Relaxed structures: C

In a sheet of pure C, one C atom in 54 was replaced by B or P. All runs used one cell of 54 atoms, in which the atoms and the in-plane lattice relaxed.

B substituting for C in a sheet of C, 1 in 54, relaxed in LDA (CP2K):
54
Lattice="0 12.7445 0 -11.037 -6.3722 0 0 0 13" pbc="T T F"
C -9.759 -5.635 6.5
C -9.79 -4.233 6.5
C -7.348 -4.242 6.5
C -8.572 -3.525 6.5
C -6.127 -3.537 6.5
C -8.577 -2.115 6.5
C -6.127 -2.121 6.5
C -3.675 -2.122 6.5
C -9.809 -1.416 6.5
C -7.353 -1.412 6.5
C -4.906 -1.414 6.5
C -2.456 -1.418 6.5
C -9.81 -0.005 6.5
C -7.358 0 6.5
C -4.917 0.002 6.5
C -2.476 0.01 6.5
B 0 0 6.5
C -8.583 0.701 6.5
C -6.138 0.711 6.5
C -3.699 0.711 6.5
C -1.278 0.738 6.5
C -8.58 2.113 6.5
C -6.136 2.126 6.5
C -3.689 2.13 6.5
C -1.247 2.139 6.5
C -9.804 2.813 6.5
C -7.359 2.83 6.5
C -4.91 2.835 6.5
C -2.465 2.847 6.5
C 0 2.836 6.5
C -9.808 4.223 6.5
C 0 4.244 6.5
C -7.362 4.25 6.5
C -4.91 4.251 6.5
C -2.46 4.257 6.5
C -8.581 4.954 6.5
C -6.131 4.958 6.5
C -3.684 4.96 6.5
C -1.228 4.956 6.5
C -8.561 6.383 6.5
C -6.12 6.374 6.5
C -3.679 6.372 6.5
C -1.227 6.367 6.5
C -7.338 7.084 6.5
C -4.899 7.083 6.5
C -2.454 7.073 6.5
C 0 7.074 6.5
C -4.901 8.499 6.5
C -2.457 8.485 6.5
C 0 8.484 6.5
C -3.678 9.203 6.5
C -1.233 9.186 6.5
C -1.229 10.595 6.5
C 0 11.269 6.5

P substituting for C in a sheet of C, 1 in 54, relaxed in PBE (GPAW):
54
Lattice="0 12.8555 0 -11.1332 -6.4277 0 0 0 13" pbc="T T F"
P -0.005 0.002 5.417
C -9.765 -5.633 6.119
C -1.378 0.795 6.119
C -0.005 11.272 6.119
C -9.862 -4.241 6.317
C -2.491 -1.433 6.348
C -2.535 0.015 6.317
C -1.281 2.186 6.317
C -0.005 2.873 6.348
C -9.885 4.233 6.317
C -8.652 4.994 6.348
C -8.609 6.443 6.317
C -1.258 10.661 6.317
C -8.64 -3.544 6.518
C -3.712 -2.138 6.518
C -3.749 0.726 6.518
C -9.892 2.826 6.518
C -2.504 2.883 6.518
C -7.432 4.29 6.518
C -0.005 4.282 6.518
C -7.394 7.153 6.518
C -1.251 9.254 6.518
C -7.409 -4.272 6.555
C -6.178 -3.562 6.617
C -8.652 -2.128 6.605
C -6.182 -2.135 6.633
C -9.896 -1.429 6.593
C -4.953 -1.421 6.593
C -9.9 -0.007 6.633
C -4.97 0.006 6.605
C -8.659 2.128 6.605
C -6.199 2.149 6.633
C -3.735 2.155 6.555
C -7.432 2.856 6.593
C -4.965 2.866 6.617
C -4.961 4.293 6.633
C -2.491 4.3 6.605
C -6.19 5.007 6.593
C -1.247 4.999 6.593
C -6.173 6.434 6.605
C -1.243 6.42 6.633
C -0.005 7.131 6.617
C -4.944 8.576 6.633
C -2.484 8.556 6.605
C -0.005 8.551 6.555
C -3.711 9.284 6.593
C -7.419 -1.42 6.653
C -7.427 0.002 6.668
C -8.664 0.706 6.653
C -6.2 0.721 6.653
C -3.725 5.007 6.653
C -3.716 6.43 6.668
C -4.944 7.149 6.653
C -2.48 7.134 6.653

P substituting for C in a sheet of C, 1 in 54, relaxed in LDA (CP2K):
54
Lattice="0 12.7567 0 -11.0476 -6.3784 0 0 0 13" pbc="T T F"
P -0.005 0.002 5.478
C -9.692 -5.591 6.149
C -1.365 0.788 6.149
C -0.005 11.188 6.149
C -9.788 -4.208 6.336
C -2.515 0.014 6.336
C -1.27 2.17 6.336
C -9.808 4.201 6.336
C -8.543 6.392 6.336
C -1.25 10.58 6.336
C -2.472 -1.422 6.363
C -0.005 2.851 6.363
C -8.586 4.956 6.363
C -8.573 -3.517 6.519
C -3.685 -2.122 6.518
C -3.721 0.72 6.519
C -9.816 2.803 6.519
C -2.485 2.862 6.519
C -7.373 4.256 6.518
C -0.005 4.251 6.518
C -7.336 7.098 6.519
C -1.242 9.182 6.519
C -7.352 -4.239 6.552
C -6.131 -3.535 6.607
C -8.586 -2.111 6.597
C -6.135 -2.118 6.621
C -9.82 -1.417 6.585
C -7.362 -1.409 6.639
C -4.916 -1.41 6.585
C -9.824 -0.007 6.621
C -4.932 0.006 6.597
C -8.597 0.701 6.639
C -6.152 0.715 6.639
C -8.592 2.112 6.597
C -6.151 2.132 6.621
C -3.706 2.139 6.552
C -7.374 2.834 6.585
C -4.927 2.844 6.607
C -4.922 4.26 6.621
C -2.472 4.268 6.597
C -6.142 4.968 6.585
C -3.696 4.969 6.639
C -1.237 4.961 6.585
C -6.125 6.384 6.597
C -1.234 6.372 6.621
C -4.906 7.094 6.639
C -2.461 7.079 6.639
C -0.005 7.076 6.607
C -4.907 8.51 6.621
C -2.466 8.49 6.597
C -0.005 8.485 6.552
C -3.684 9.212 6.585
C -7.37 0.002 6.652
C -3.688 6.381 6.652
